Relaxed structures: Nb3Al

A uniaxial stress strained Nb3Al along [110]. Positive strain is tensile. The atoms and the rest of the lattice relaxed, so that the only stress is the imposed one.

Nb3Al (Pm-3n), relaxed in PBE (VASP):
{"group": "Pm-3n", "cell": {"a": 5.193}, "sites": [["Al", "2a", 0, 0, 0], ["Nb", "6c", 0, 0.5, 0.25]]}

Nb3Al (Pm-3n), -0.5% uniaxial strain along [110], relaxed in PBE (VASP) (doubtful: the cells may differ in a second way, such as a distortion that only some of them made, so their differences needn't come from the stated change):
{"group": "Cccm", "cell": {"a": 7.307, "b": 7.406, "c": 5.188}, "sites": [["Al", "4e", 0.25, 0.25, 0], ["Nb", "4b", 0, 0.5, 0.25], ["Nb", "8l", 0.13, 0.1199, 0.5]]}

Nb3Al (Pm-3n), +0.5% uniaxial strain along [110], relaxed in PBE (VASP) (doubtful: the cells may differ in a second way, such as a distortion that only some of them made, so their differences needn't come from the stated change):
{"group": "Cccm", "cell": {"a": 7.28, "b": 7.38, "c": 5.204}, "sites": [["Al", "4e", 0.25, 0.25, 0], ["Nb", "4b", 0, 0.5, 0.25], ["Nb", "8l", 0.1305, 0.1206, 0.5]]}

Nb3Al (Pm-3n), +1% uniaxial strain along [110], relaxed in PBE (VASP) (doubtful: the cells may differ in a second way, such as a distortion that only some of them made, so their differences needn't come from the stated change):
{"group": "Cccm", "cell": {"a": 7.263, "b": 7.417, "c": 5.199}, "sites": [["Al", "4e", 0.25, 0.25, 0], ["Nb", "4b", 0, 0.5, 0.25], ["Nb", "8l", 0.1309, 0.12, 0.5]]}

Nb3Al (Pm-3n), +1% uniaxial strain along [110], relaxed in r2SCAN (VASP) (doubtful: the cells may differ in a second way, such as a distortion that only some of them made, so their differences needn't come from the stated change):
{"group": "Cccm", "cell": {"a": 7.244, "b": 7.399, "c": 5.186}, "sites": [["Al", "4e", 0.25, 0.25, 0], ["Nb", "4b", 0, 0.5, 0.25], ["Nb", "8l", 0.1309, 0.12, 0.5]]}

Nb3Al (Pm-3n), +1% uniaxial strain along [110], other dimensions held, relaxed in PBE (VASP) (doubtful: the cells may differ in a second way, such as a distortion that only some of them made, so their differences needn't come from the stated change):
{"group": "Cccm", "cell": {"a": 7.344, "b": 7.417, "c": 5.193}, "sites": [["Al", "4e", 0.25, 0.25, 0], ["Nb", "4b", 0, 0.5, 0.25], ["Nb", "8l", 0.1298, 0.1195, 0.5]]}
